Ba3B2Mn3O12 (P-62m)

The starting structure is that of Ba3B2Ti3O12 (P-62m), with Ti replaced by Mn.

VASP relaxed the atoms and the lattice in PBE+U, with PBE PAW potentials (B, O, Mn_pv, Ba_sv_GW), a 520 eV cutoff, Gaussian smearing of 0.05 eV, U = 3.9 eV on Mn d and 3×3×6 k-points along the computed cell's own vectors. r2SCAN was run once at that geometry, with no U, from the same starting spins. The spins are collinear and spin–orbit coupling is left out, so no moment has an orbital part. An atom's moment is the part within a sphere round it, so the atoms' moments needn't add up to the cell's. In a test, such moments on V to Ni lay typically 0.2 to 0.4 μB from measured ordered moments. In a test, a search of spin orders like the one below ended with antiparallel spins for three in four known antiferromagnets, and with parallel ones for seven in eight ferromagnets.

Computing times, on virtual CPUs of a shared Intel Xeon server
Method | k-points | Work | Runs | Total CPU time
PBE+U (VASP) | 3×3×6 | 1 cell of 20 atoms, relaxed | 4 | 86 min
r2SCAN (VASP) | 3×3×6 | 1 cell of 20 atoms, fixed geometry | 1 | 33 min
A total includes any relaxation, mostly from another method's geometry, and further runs for band edges, spin states, other properties or references, whose cells and meshes can differ.

In a metal, r2SCAN tends to overstate moments. The PBE+U formation energy is against the pure elements, each relaxed by the same method but with no U on Mn. It includes the fitted corrections of Wang et al. (2021) that the Materials Project uses: −0.687 eV for each O and −1.668 eV for each Mn. In a test on known compounds, such values lay typically 0.05 eV per atom from measured enthalpies, and over 0.18 in one case of ten. It doesn't show whether the crystal is stable against other compounds.

The crystal is hexagonal (P-62m). Its 20-atom cell in fractional coordinates:
a, b, c = 8.685, 8.685, 3.862 Å; α, β, γ = 90°, 90°, 120°
B 0.6667 0.3333 0
B 0.3333 0.6667 0
O 0.1798 0.5034 0
O 0.5034 0.1798 0
O 0.8202 0.3236 0
O 0.6764 0.4966 0
O 0.4966 0.6764 0
O 0.3236 0.8202 0
O 0 0.2634 0.5
O 0.2634 0 0.5
O 0.7366 0.7366 0.5
O 0 0.8097 0
O 0.8097 0 0
O 0.1903 0.1903 0
Mn 0.768 0.768 0
Mn 0.232 0 0
Mn 0 0.232 0
Ba 0.4034 0.4034 0.5
Ba 0.5966 0 0.5
Ba 0 0.5966 0.5

Spin moments in μB, in the same order of atoms:
PBE+U: 0.00 0.00 −0.02 −0.02 −0.02 −0.02 −0.02 −0.02 −0.10 −0.10 −0.10 −0.13 −0.13 −0.13 3.24 3.24 3.24 0.00 0.00 0.00
r2SCAN: 0.00 0.00 0.00 0.00 0.00 0.00 0.00 0.00 0.03 0.03 0.03 −0.04 −0.04 −0.04 2.93 2.93 2.93 0.00 0.00 0.00

Property | Method and value
Net spin moment of the 20-atom cell | PBE+U gives 9.00 μB, r2SCAN gives 9.00 μB
Formation energy | PBE+U gives −2.519 eV/atom
Volume | PBE+U gives 12.61 Å³ per atom

In PBE+U the state given has parallel spins, and no gap or one of under 0.1 eV. Its spins started with sizes of 5 μB on Mn. The crystal was first relaxed from a start with parallel spins, and one other pattern of signs was then tried at that geometry. The first state is the one given. The other had antiparallel spins that don't cancel, with a net moment of 3.00 μB for this cell, and lay 30 meV per atom of Mn above it. An order that wasn't tried may lie lower. The relaxation kept the symmetry of the atoms and their starting spins. Any distortions of under 0.02 Å were then averaged out.